Relaxed structures: ScAlAs2

In ScAlAs2, every As atom was replaced by P or Bi. Each began in the structure of ScAlAs2, and the atoms and the lattice relaxed within its symmetry.

ScAlP2 (R-3m), held on the lattice of ScAlAs2, relaxed in PBE (VASP):
{"group": "R-3m", "cell": {"a": 3.805, "c": 18.84}, "sites": [["Al", "3a", 0, 0, 0], ["P", "6c", 0, 0, 0.2561], ["Sc", "3b", 0, 0, 0.5]]}
